Crystal record: BiSbGa2Te6 (Pm)

The starting structure is that of Bi2Te3 (R-3m), with 1/2 of the Bi replaced by Ga and 1/4 of the Bi replaced by Sb in one ordered arrangement.

Method
GPAW relaxed the cell in PBE+D3(BJ), with GPAW's PBE PAW data sets, plane waves to 550 eV, Gaussian smearing of 0.1 eV, D3(BJ) dispersion.

Computing times, on virtual CPUs of a shared server
Method | k-points | One run
PBE+D3(BJ) (GPAW) | 5×8×4 | 2.7 min on 6 CPUs
One run is the wall time to compute the 10-atom cell from scratch, at fixed geometry with those k-points, plus any analysis of its bands, orbitals and charges, which differs between methods.

A machine-learned potential finds that this structure, once disturbed, distorts and gains at least 16 meV per atom. The density of states is a broadened average over interpolated bands, and can be 20% or more from the value at the Fermi level itself. The k-mesh alone can make changes of about 3% in the density of states, so its trend here is hardly resolved.

Structure
The crystal is monoclinic (Pm). Its primitive cell in POSCAR format:
BiSbGa2Te6
1.0
0 7.2662 -0.0132
4.1146 0 0
0 -2.3072 -9.7303
Ga Sb Te Bi
2 1 6 1
Direct
0.599 0 0.8106
0.3925 0 0.1866
0.1031 0.5 0.7943
0.7586 0 0.3785
0.0057 0 0.9962
0.2315 0 0.6244
0.3085 0.5 0.3506
0.4997 0.5 0.9967
0.7026 0.5 0.6542
0.8988 0.5 0.2079

Properties
Formation energy (eV/atom): PBE+D3(BJ) gives −0.151
Volume per atom (Å³): PBE+D3(BJ) gives 29.10
Density of states at E_F (states/eV per atom): PBE+D3(BJ) gives 0.36

It has no band gap in PBE+D3(BJ), and the states at the Fermi level are mainly Te p.